Relaxed structures: BaAgIn6

One point defect at a time was put into BaAgIn6: Ba-on-In antisite (next to 2 Ag and 3 In); Ba vacancy. The perfect cell has 32 atoms. Its lattice was held, and the atoms relaxed.

BaAgIn6 (P4/mmm), relaxed in r2SCAN+SOC:
{"group": "P4/mmm", "cell": {"a": 4.997, "c": 8.894}, "sites": [["Ag", "1b", 0, 0, 0.5], ["Ba", "1a", 0, 0, 0], ["In", "2h", 0.5, 0.5, 0.1574], ["In", "4i", 0, 0.5, 0.3329]]}

A neutral Ba-on-In antisite (next to 2 Ag and 3 In) in BaAgIn6 (P4/mmm), 32-atom cell, relaxed in r2SCAN:
32
Lattice="0 10.0022 0 -10.0022 0 0 5.0011 5.0011 8.9032" pbc="T T T"
Ba -5.001 0.007 0.011
Ba -5.001 4.994 0.011
In -7.406 2.501 1.266
In -2.596 2.501 1.266
In -7.556 7.502 1.446
In -2.446 7.502 1.446
In -5.001 2.501 2.857
In -7.531 4.993 2.902
In -2.471 4.993 2.902
In -5.001 7.502 2.878
In -7.531 10.011 2.902
In -2.471 10.011 2.902
In 0 7.502 3.059
Ba 0 2.501 3.211
Ag -5.001 4.995 4.337
Ag -5.001 10.008 4.337
Ag 0 5.141 4.708
Ag 0 9.862 4.708
In -5.001 7.502 5.831
In -5.001 12.503 5.837
In -2.551 4.937 5.899
In 2.551 4.937 5.899
In -2.551 10.067 5.899
In 2.551 10.067 5.899
In 0 7.502 6.1
In 0 12.503 6.402
In -2.531 7.502 7.41
In 2.531 7.502 7.41
In -2.601 12.503 7.573
In 2.601 12.503 7.573
Ba -5.001 4.972 8.785
Ba -5.001 10.032 8.785

A neutral Ba-on-In antisite (next to 2 Ag and 3 In) in BaAgIn6 (P4/mmm), 32-atom cell, relaxed in PBEsol:
32
Lattice="0 9.8687 0 -9.8687 0 0 4.9344 4.9344 8.8536" pbc="T T T"
Ba -4.934 4.935 0.004
Ba -4.934 9.868 0.004
In -7.3 2.467 1.253
In -2.569 2.467 1.253
In -7.456 7.402 1.423
In -2.413 7.402 1.423
In -4.934 7.402 2.844
In -4.934 2.467 2.86
In -7.438 4.929 2.89
In -2.431 4.929 2.89
In -7.438 9.874 2.89
In -2.431 9.874 2.89
In 0 7.402 3.047
Ba 0 2.467 3.152
Ag -4.934 4.934 4.317
Ag -4.934 9.869 4.317
Ag 0 5.06 4.677
Ag 0 9.743 4.677
In -4.934 7.402 5.793
In -4.934 12.336 5.819
In -2.521 4.875 5.878
In 2.521 4.875 5.878
In -2.521 9.928 5.878
In 2.521 9.928 5.878
In 0 7.402 6.083
In 0 12.336 6.32
In -2.51 7.402 7.387
In 2.51 7.402 7.387
In -2.562 12.336 7.54
In 2.562 12.336 7.54
Ba -4.934 4.9 8.735
Ba -4.934 9.903 8.735

A neutral Ba-on-In antisite (next to 2 Ag and 3 In) in BaAgIn6 (P4/mmm), 32-atom cell, relaxed in r2SCAN+SOC:
32
Lattice="0 9.993 0 -9.993 0 0 4.9965 4.9965 8.8937" pbc="T T T"
Ba -4.997 0.008 0.012
Ba -4.997 4.989 0.012
In -7.401 2.498 1.265
In -2.592 2.498 1.265
In -7.549 7.495 1.445
In -2.444 7.495 1.445
In -4.997 2.498 2.851
In -7.525 4.988 2.897
In -2.468 4.988 2.897
In -4.997 7.495 2.874
In -7.525 10.002 2.897
In -2.468 10.002 2.897
In 0 7.495 3.054
Ba 0 2.498 3.214
Ag -4.997 4.989 4.331
Ag -4.997 10.001 4.331
Ag 0 5.139 4.701
Ag 0 9.851 4.701
In -4.997 7.495 5.821
In -4.997 12.491 5.829
In -2.548 4.931 5.893
In 2.548 4.931 5.893
In -2.548 10.059 5.893
In 2.548 10.059 5.893
In 0 7.495 6.093
In 0 12.491 6.406
In -2.531 7.495 7.401
In 2.531 7.495 7.401
In -2.601 12.491 7.566
In 2.601 12.491 7.566
Ba -4.997 4.968 8.777
Ba -4.997 10.021 8.777

A neutral Ba vacancy in BaAgIn6 (P4/mmm), 32-atom cell, relaxed in r2SCAN:
{"group": "I4/mmm", "cell": {"a": 10.002, "c": 17.806}, "sites": [["Ag", "4d", 0, 0.5, 0.25], ["Ag", "4e", 0, 0, 0.2544], ["Ba", "2b", 0, 0, 0.5], ["Ba", "4c", 0, 0.5, 0], ["In", "16m", 0.2468, 0.2468, 0.0785], ["In", "16n", 0, 0.2464, 0.1672], ["In", "16n", 0, 0.2514, 0.3352]]}

A neutral Ba vacancy in BaAgIn6 (P4/mmm), 32-atom cell, relaxed in PBEsol:
{"group": "I4/mmm", "cell": {"a": 9.869, "c": 17.707}, "sites": [["Ag", "4d", 0, 0.5, 0.25], ["Ag", "4e", 0, 0, 0.255], ["Ba", "2b", 0, 0, 0.5], ["Ba", "4c", 0, 0.5, 0], ["In", "16m", 0.2463, 0.2463, 0.0776], ["In", "16n", 0, 0.2467, 0.1677], ["In", "16n", 0, 0.2516, 0.3361]]}

A neutral Ba vacancy in BaAgIn6 (P4/mmm), 32-atom cell, relaxed in r2SCAN+SOC:
{"group": "I4/mmm", "cell": {"a": 9.993, "c": 17.787}, "sites": [["Ag", "4d", 0, 0.5, 0.25], ["Ag", "4e", 0, 0, 0.2544], ["Ba", "2b", 0, 0, 0.5], ["Ba", "4c", 0, 0.5, 0], ["In", "16m", 0.2467, 0.2467, 0.0784], ["In", "16n", 0, 0.2465, 0.1672], ["In", "16n", 0, 0.2514, 0.3353]]}
